Relaxed structures: FeCo3PtNi3

A uniaxial stress strained FeCo3PtNi3 along [001]. Positive strain is tensile. The atoms and the rest of the lattice relaxed, so that the only stress is the imposed one.

FeCo3PtNi3 (P-4m2), -0.8% uniaxial strain along [001], spin-polarized, relaxed in PBEsol (VASP):
{"group": "P-4m2", "cell": {"a": 3.585, "c": 6.919}, "sites": [["Co", "1b", 0.5, 0.5, 0], ["Co", "2g", 0, 0.5, 0.7415], ["Fe", "1d", 0, 0, 0.5], ["Ni", "1c", 0.5, 0.5, 0.5], ["Ni", "2g", 0, 0.5, 0.259], ["Pt", "1a", 0, 0, 0]]}

FeCo3PtNi3 (P-4m2), +0.8% uniaxial strain along [001], spin-polarized, relaxed in PBEsol (VASP):
{"group": "P-4m2", "cell": {"a": 3.563, "c": 7.03}, "sites": [["Co", "1b", 0.5, 0.5, 0], ["Co", "2g", 0, 0.5, 0.7421], ["Fe", "1d", 0, 0, 0.5], ["Ni", "1c", 0.5, 0.5, 0.5], ["Ni", "2g", 0, 0.5, 0.2588], ["Pt", "1a", 0, 0, 0]]}

FeCo3PtNi3 (P-4m2), +1.6% uniaxial strain along [001], spin-polarized, relaxed in PBEsol (VASP):
{"group": "P-4m2", "cell": {"a": 3.552, "c": 7.086}, "sites": [["Co", "1b", 0.5, 0.5, 0], ["Co", "2g", 0, 0.5, 0.7423], ["Fe", "1d", 0, 0, 0.5], ["Ni", "1c", 0.5, 0.5, 0.5], ["Ni", "2g", 0, 0.5, 0.2587], ["Pt", "1a", 0, 0, 0]]}

FeCo3PtNi3 (P-4m2), +1.6% uniaxial strain along [001], other dimensions held, spin-polarized, relaxed in PBEsol (VASP):
{"group": "P-4m2", "cell": {"a": 3.574, "c": 7.086}, "sites": [["Co", "1b", 0.5, 0.5, 0], ["Co", "2g", 0, 0.5, 0.7425], ["Fe", "1d", 0, 0, 0.5], ["Ni", "1c", 0.5, 0.5, 0.5], ["Ni", "2g", 0, 0.5, 0.2586], ["Pt", "1a", 0, 0, 0]]}
